Relaxed structures: MoSe2

A second layer was laid on a sheet of MoSe2, in different stackings. The atoms and the in-plane lattice relaxed, and the threefold axis kept the layers from sliding.

A sheet of MoSe2, two layers, turned 180°, Se over Mo, relaxed in PBE+D3(BJ) (GPAW):
6
Lattice="3.2775 0 0 -1.6387 2.8384 0 0 0 22.6575" pbc="T T F"
Se 0 0 6.464
Mo 0 1.892 8.14
Se 0 0 9.815
Se 0 1.892 12.843
Mo 0 0 14.518
Se 0 1.892 16.194
